Ti2ZrMoSe8 (P2/m)

The starting structure is that of ZrTiSe4 (P2/m), with 1/2 of the Zr replaced by Mo in one ordered arrangement.

How was it computed?
Our DFT code relaxed the cell in rVV10, with our DFT code's soft PAW datasets, plane waves to 420 eV, Gaussian smearing of 0.1 eV. That geometry also served for the hybrid HSE06 (our DFT code) and mBEEF (VASP).

Computing times, on virtual CPUs of a shared Intel Xeon server
Method | k-points | One run
rVV10 (our DFT code) | 6×10×3 | 1.7 min on 4 CPUs
mBEEF (VASP) | 6×10×3 | not given
r2SCAN+rVV10 (our DFT code) | 6×10×3 | 1.8 min on 4 CPUs
HSE06 (our DFT code) | 6×10×3 | 3.3 min on 16 CPUs
HSEsol (our DFT code) | 3×5×2 | 3.7 min on 4 CPUs
PBEsol+DMFT (w2dynamics) | 10×6×4 | not given
One run is the wall time to compute the 12-atom cell from scratch, at fixed geometry with those k-points, plus any analysis of its bands, orbitals and charges, which differs between methods. DMFT's k-points and times are for primitive cells, which can have fewer atoms, and one run covers its bands and all the iterations of its loop.

A machine-learned potential finds that this structure, once disturbed, distorts and gains at least 19 meV per atom. rVV10: This metal's phonons change too much with the k-mesh or smearing to give. HSE06 tends to make a metal's bands too wide and its moments too large, so a GGA is often nearer to measurement. mBEEF is a meta-GGA that was fitted to molecules, solids and adsorption together. The density of states is a broadened average over interpolated bands, and can be 20% or more from the value at the Fermi level itself. The spins were started parallel, and another order may lie lower. The geometry comes from the rVV10 functional, which tends to make lattice constants too large, by up to about 3%.

What does the calculation predict?
Property | rVV10 | HSE06 | mBEEF
Formation energy (eV/atom) | −0.923 | n/a | n/a
Spin moment per atom (μB) | 0.08 | 0.17 | 0.17
Volume per atom (Å³) | 23.04 | n/a | n/a
Density of states within 0.4 eV of E_F (states/eV per atom) | 0.49 | 0.17 | 0.30

It has no band gap in rVV10, and the states at the Fermi level are mainly Se p, Mo d and Ti d. It has none in HSE06 either. Dynamical mean-field theory (PBEsol+DMFT in w2dynamics; U = 3.2 eV and J = 0.53 eV on Mo d; U = 3.7 eV and J = 0.57 eV on Ti d; a static U of 3 eV on Se p) describes the paramagnet at 600 K. Such results depend on U and J, and some true Mott insulators stay metals. The paramagnet is a metal whose quasiparticles are damped, so its mass enhancement is rough. It has a mass enhancement of 1.6 and unscreened d moments of up to 0.9 μB.

What is known of its stability?
At 0 K, rVV10 finds it unstable, with imaginary vibration at the zone centre (down to 91i cm⁻¹).

Where are the atoms?
The crystal is monoclinic (P2/m). Its primitive cell in extended XYZ format, in Å:
12
Lattice="6.2493 0 0.0023 0 3.5949 0 -0.0408 0 12.305" pbc="T T T"
Ti 0 0 0
Ti -0.02 0 6.152
Se 2.008 0 1.649
Se 1.008 1.797 4.591
Se 5.276 1.797 1.594
Se 4.152 0 4.568
Se 2.056 0 7.739
Se 0.932 1.797 10.713
Se 5.2 1.797 7.716
Se 4.201 0 10.658
Zr 3.125 1.797 0.001
Mo 3.104 1.797 6.154